Relaxed structures: NbMoSe4

In NbMoSe4, one Se atom in 16 (next to 1 Mo and 2 Nb) was replaced by S or As. All runs used one cell of 24 atoms, in which the atoms and the lattice relaxed.

S substituting for Se (next to 1 Mo and 2 Nb) in NbMoSe4 (Pmma), 1 in 16, relaxed in r2SCAN+D3(BJ) (doubtful: the cells may differ in a second way, such as a distortion that only some of them made, so their differences needn't come from the stated change):
24
Lattice="0 6.7491 0 -0.0098 -3.3745 -5.8465 -12.8338 0 -0.0209" pbc="T T T"
Mo -9.637 -1.687 -4.957
Se -4.945 -1.687 -4.888
S -1.641 -1.687 -4.901
Mo -9.641 1.687 -4.871
Se -4.836 1.687 -4.9
Se -1.549 1.687 -4.902
Nb -3.186 -0.071 -3.95
Se -11.272 -0.02 -3.939
Se -8.008 -0.017 -3.941
Se -11.272 3.395 -3.939
Se -8.008 3.391 -3.941
Nb -3.186 3.445 -3.95
Se -4.816 0.017 -1.927
Se -1.56 0.02 -1.928
Nb -9.637 0.063 -1.927
Nb -9.637 3.312 -1.927
Se -4.816 3.358 -1.927
Se -1.56 3.355 -1.928
Se -11.365 1.687 -0.968
Se -7.907 1.687 -0.98
Se -11.278 5.062 -0.962
Se -7.992 5.062 -0.968
Mo -3.186 5.062 -0.995
Mo -3.189 1.687 -0.895

S substituting for Se (next to 1 Mo and 2 Nb) in NbMoSe4 (Pmma), 1 in 16, relaxed in PBE+D3(BJ):
24
Lattice="0 6.686 0 -0.0063 -3.343 -5.7996 -12.5007 0 -0.0136" pbc="T T T"
Mo -9.382 -1.672 -4.877
S -1.551 -1.672 -4.853
Mo -9.385 1.672 -4.864
Se -1.442 1.672 -4.852
Se -4.866 -1.672 -4.844
Se -4.776 1.672 -4.849
Nb -3.103 -0.057 -3.899
Se -11.041 -0.004 -3.909
Se -7.731 -0.001 -3.909
Se -11.041 3.347 -3.909
Se -7.731 3.344 -3.909
Nb -3.103 3.4 -3.899
Nb -9.383 0.01 -1.929
Se -4.754 0.013 -1.904
Se -1.459 0.014 -1.903
Nb -9.383 3.333 -1.929
Se -4.754 3.33 -1.904
Se -1.459 3.329 -1.903
Se -11.087 1.672 -0.958
Se -7.679 1.672 -0.968
Se -11.072 5.015 -0.96
Se -7.69 5.014 -0.966
Mo -3.106 5.015 -0.97
Mo -3.107 1.672 -0.892

As substituting for Se (next to 1 Mo and 2 Nb) in NbMoSe4 (Pmma), 1 in 16, relaxed in r2SCAN+D3(BJ) (doubtful: the cells may differ in a second way, such as a distortion that only some of them made, so their differences needn't come from the stated change):
24
Lattice="0 6.7676 0 -0.0365 -3.3838 -5.8495 -12.7975 0 -0.0777" pbc="T T T"
Mo -9.631 -1.692 -4.969
As -1.466 -1.692 -4.959
Se -1.567 1.692 -4.956
Se -4.969 -1.692 -4.932
Mo -9.637 1.692 -4.89
Se -4.884 1.692 -4.945
Nb -3.213 -0.063 -4.015
Se -8.004 -0.015 -3.96
Se -8.004 3.398 -3.96
Nb -3.213 3.447 -4.015
Se -11.259 -0.02 -3.948
Se -11.259 3.404 -3.948
Se -4.822 0.012 -1.963
Se -1.583 0.009 -1.983
Se -4.822 3.372 -1.963
Se -1.583 3.375 -1.983
Nb -9.622 0.059 -1.939
Nb -9.622 3.325 -1.939
Se -11.341 1.692 -0.963
Se -7.892 1.692 -1.001
Se -11.259 5.076 -0.968
Se -7.973 5.076 -0.991
Mo -3.193 5.076 -1.018
Mo -3.19 1.692 -0.919

As substituting for Se (next to 1 Mo and 2 Nb) in NbMoSe4 (Pmma), 1 in 16, relaxed in PBE+D3(BJ):
24
Lattice="0 6.6888 0 -0.0286 -3.3444 -5.7932 -12.5099 0 -0.0616" pbc="T T T"
Mo -9.406 -1.672 -4.868
Se -4.906 -1.672 -4.88
As -1.33 -1.672 -4.916
Mo -9.417 1.672 -4.861
Se -4.819 1.672 -4.884
Se -1.479 1.672 -4.904
Nb -3.144 -0.067 -3.95
Nb -3.144 3.412 -3.95
Se -11.065 -0.009 -3.902
Se -7.757 0.002 -3.908
Se -7.757 3.342 -3.908
Se -11.065 3.353 -3.902
Se -1.485 0.007 -1.959
Se -1.485 3.338 -1.959
Nb -9.406 0.006 -1.926
Se -4.776 0.018 -1.942
Nb -9.406 3.339 -1.926
Se -4.776 3.326 -1.942
Se -7.698 1.672 -0.975
Se -11.092 5.017 -0.955
Se -7.705 5.017 -0.972
Mo -3.127 5.017 -1.016
Se -11.102 1.672 -0.935
Mo -3.119 1.672 -0.917
